Crystal record: ZrNbMn4 (P-3m1)

The starting structure is a calculated one, made by putting other elements into a structure from the Materials Project or the Crystallography Open Database and relaxing it with the learned potential PET-OMat.

How was it computed?
Structure relaxed by r2SCAN in our DFT code. Also run on that structure: the hybrid HSE06 (our DFT code). Relaxed separately: PBEsol (our DFT code).

Computing times, on virtual CPUs of a shared AMD EPYC server
Method | k-points | One run
r2SCAN (our DFT code) | 8×8×4 | 89 s on 2 CPUs
r2SCAN (VASP) | 8×8×4 | not given
PBEsol (our DFT code) | 8×8×4 | 55 s on 2 CPUs
r2SCAN+rVV10 (our DFT code) | 8×8×4 | 48 s on 2 CPUs
TASK (VASP) | 8×8×4 | not given
HSE06 (our DFT code) | 8×8×4 | 97 s on 16 CPUs
PBEsol+DMFT (w2dynamics) | 8×8×4 | not given
One run is the wall time to compute the 12-atom cell from scratch, at fixed geometry with those k-points, plus any analysis of its bands, orbitals and charges, which differs between methods. DMFT's k-points and times are for primitive cells, which can have fewer atoms, and one run covers its bands and all the iterations of its loop.

r2SCAN tends to overstate a metal's moments. The formation energy's elemental references include antiferromagnetic fcc Mn. HSE06 tends to make a metal's bands too wide and its moments too large, so a GGA is often nearer to measurement. Bulk ZrNbMn4 was computed with parallel spins. At its relaxed geometry under PBEsol, the lower of two antiparallel starts ends within 15 meV per magnetic atom, so the true order is left open. That test may not hold for r2SCAN, which finds much larger moments.

Where are the atoms?
The crystal is trigonal (P-3m1). Its primitive cell in POSCAR format:
ZrNbMn4
1.0
5.164 0 0
-2.582 4.4722 0
0 0 8.4514
Mn Zr Nb
8 2 2
Direct
0 0 0
0 0 0.5
0.1674 0.8326 0.7443
0.8326 0.1674 0.2557
0.1674 0.3348 0.7443
0.8326 0.6652 0.2557
0.6652 0.8326 0.7443
0.3348 0.1674 0.2557
0.3333 0.6667 0.0648
0.6667 0.3333 0.9352
0.3333 0.6667 0.4408
0.6667 0.3333 0.5592

What does the calculation predict?
Formation energy (eV/atom): r2SCAN gives −0.006, PBEsol gives −0.207
Spin moment per atom (μB): r2SCAN gives 1.66, HSE06 gives 1.76, PBEsol gives 0.13
Volume per atom (Å³): r2SCAN gives 16.27, PBEsol gives 13.22
Bulk modulus (GPa): PBEsol gives 223

It has no band gap in r2SCAN. It has none in HSE06 either. Dynamical mean-field theory (PBEsol+DMFT in w2dynamics; U = 6 eV and J = 0.76 eV on Mn d; U = 3 eV and J = 0.48 eV on Nb d) describes the paramagnet at 600 K. Such results depend on U and J. The paramagnet is a metal whose carriers scatter strongly off the large moments of Mn, so no mass enhancement is given. It has unscreened d moments of up to 2.1 μB.

What is known of its stability?
At 0 K, PBEsol finds no imaginary vibration at the zone centre.